Trigonal BaZnC2O6 from first principles

This crystal was modelled from BaMgC2O6 (R32) by replacing Mg by Zn.

We optimised the atoms and lattice with plane-wave PBEsol in VASP, keeping the symmetry. We then ran the hybrid HSE06@PBE (GPAW) on the result. For comparison we relaxed it with the machine-learned potential MACE-MPA-0.

Computing times, on virtual CPUs of a shared Intel Xeon server
Method | k-points | One run
PBEsol (VASP) | 6×6×6 | not given
HSE06@PBE (GPAW) | 3×3×3 | 2.5 min on 2 CPUs
MACE-MPA-0 | n/a | under 1 s on 1 CPU
One run is the wall time to compute the 10-atom cell from scratch, at fixed geometry with those k-points, plus any analysis of its bands, orbitals and charges, which differs between methods.

A machine-learned potential finds that this structure, once disturbed, distorts and gains at least 9 meV per atom. The formation energy's elemental references include diamond-cubic C.

The crystal is trigonal (R-3m). Its primitive cell in POSCAR format:
BaZnC2O6
1.0
2.5083 4.3445 0
-2.5083 4.3445 0
0 -2.8963 5.5613
C O Zn Ba
2 6 1 1
Direct
0.2419 0.2419 0.7258
0.7581 0.7581 0.2742
0.3936 0.9477 0.7349
0.3936 0.3936 0.7349
0.9477 0.3936 0.7349
0.6064 0.0523 0.2651
0.0523 0.6064 0.2651
0.6064 0.6064 0.2651
0.5 0.5 0.5
0 0 0

Zn has 6 O at 2.07 Å.

Property | Method and value
Band gap (eV) | PBEsol gives 2.98, HSE06@PBE gives 5.08
Formation energy (eV/atom) | PBEsol gives −1.904, MACE-MPA-0 gives −1.980
Volume per atom (Å³) | PBEsol gives 12.12, MACE-MPA-0 gives 12.96
Mean static permittivity | PBEsol gives 11.8
Bulk modulus (GPa) | PBEsol gives 85, MACE-MPA-0 gives 74
Harmonic-mean electron mass (m_e) | PBEsol gives 0.638
Harmonic-mean hole mass (m_e) | PBEsol gives 1.72

In PBEsol the gap is indirect; the valence edge is mainly O p; the conduction edge is mainly Zn s and C p.

At 0 K, PBEsol finds it unstable, with imaginary vibration at the zone centre (down to 110i cm⁻¹).